Ti2WN3 (I4/mmm)

Ti2WN3 was modelled from Ti2MoN3 (I4/mmm; itself made from TiN by substitution) by replacing Mo by W.

How was it computed?
PBEsol: plane-wave DFT (Quantum ESPRESSO), gave the structure
PET-OMAD-S: machine-learned potential, relaxed for itself
LAK: meta-GGA DFT (VASP), relaxed for itself
PBE: plane-wave DFT (VASP), relaxed for itself

Computing times, on virtual CPUs of a shared server
Method | k-points | One run
PBEsol (Quantum ESPRESSO) | 13×13×13 | 95 s on 4 CPUs
PBE (VASP) | 13×13×13 | not given
LAK (VASP) | 13×13×13 | not given
PET-OMAD-S | n/a | under 1 s on 1 CPU
One run is the wall time to compute the 6-atom cell from scratch, at fixed geometry with those k-points, plus any analysis of its bands, orbitals and charges, which differs between methods.

A machine-learned potential finds that this structure, once disturbed, distorts and gains at least 51 meV per atom. The density of states is a broadened average over interpolated bands, and can be 20% or more from the value at the Fermi level itself.

What does the calculation predict?
Property | PBEsol | PET-OMAD-S | LAK | PBE
Formation energy (eV/atom) | −1.326 | −1.302 | n/a | n/a
Volume per atom (Å³) | 9.53 | 9.52 | 10.00 | 9.82
Bulk modulus (GPa) | n/a | 302 | n/a | n/a
Density of states at E_F (states/eV per atom) | 0.49 | n/a | 0.50 | 0.52

It has no band gap in PBEsol, and the states at the Fermi level are mainly Ti d and W d.

What is known of its stability?
At 0 K, PET-OMAD-S finds it unstable, with imaginary vibration at the zone centre (down to 55i cm⁻¹).

Where are the atoms?
The crystal is tetragonal (I4/mmm). Its primitive cell in POSCAR format:
Ti2WN3
1.0
0 -3.0006 0
-3.0006 0 0
1.5003 -1.5003 -6.3477
N Ti W
3 2 1
Direct
0.5 0.5 0
0.8314 0.1686 0.3372
0.1686 0.8314 0.6628
0.6677 0.3323 0.6646
0.3323 0.6677 0.3354
0 0 0